Computed properties of Mg3Zn3SSe2Te3 (Pm)

Mg3Zn3SSe2Te3 was derived from Zn6SSe2Te3 (Pm; itself made from ZnSe by substitution) by replacing 50% of the Zn by Mg in an ordered pattern.

We optimised the atoms and lattice with plane-wave r2SCAN in our DFT code, keeping the symmetry. We then ran the hybrid HSE06 (VASP) on the result. For comparison we relaxed it with PBEsol (our DFT code).

Computing times, on virtual CPUs of a shared AMD EPYC server
Method | k-points | One run
r2SCAN (our DFT code) | 4×6×3 | 2.2 min on 1 CPU
PBEsol (our DFT code) | 4×6×3 | 1.8 min on 1 CPU
r2SCAN+D4 (our DFT code) | 4×6×3 | 75 s on 1 CPU
r2SCAN-L (VASP) | 4×6×3 | not given
HSE06 (VASP) | 2×4×2 | not given
PBEsol0 (our DFT code) | 2×4×2 | 74 s on 2 CPUs
One run is the wall time to compute the 12-atom cell from scratch, at fixed geometry with those k-points, plus any analysis of its bands, orbitals and charges, which differs between methods.

Spin-orbit coupling is left out of the properties listed below, though the crystal holds Te. The formation energy's elemental references include the S8 molecule.

The crystal is monoclinic, Pm (No. 6), with a = 7.355 Å, b = 4.253 Å, c = 10.353 Å, β = 90.3°. Its sites are S 1b (0.181, 1/2, 0.9077); Mg 1a (0.031, 0, 0.9761), 1a (0.646, 0, 0.6670), 1a (0.348, 0, 0.3452); Zn 1b (0.476, 1/2, 0.0100), 1b (0.824, 1/2, 0.3198), 1b (0.179, 1/2, 0.6775); Se 1a (0.317, 0, 0.5939), 1b (0.499, 1/2, 0.2526); Te 1a (0.654, 0, 0.9309), 1b (0.844, 1/2, 0.5773), 1a (0.001, 0, 0.2421).

Property | r2SCAN | HSE06 | PBEsol
Band gap (eV) | 1.88 | 2.28 | 1.30
Formation energy (eV/atom) | −0.967 | n/a | −0.765
Volume per atom (Å³) | 26.99 | n/a | 26.56
Mean static permittivity | 8.7 | n/a | n/a
Bulk modulus (GPa) | n/a | n/a | 49

In r2SCAN the gap is direct; the valence edge is mainly Te p.

At 0 K, r2SCAN finds no imaginary vibration at the zone centre. Its r2SCAN energy of mixing from Zn6SSe2Te3 and Mg6SSe2Te3 in the Pm structure is +16 meV/atom.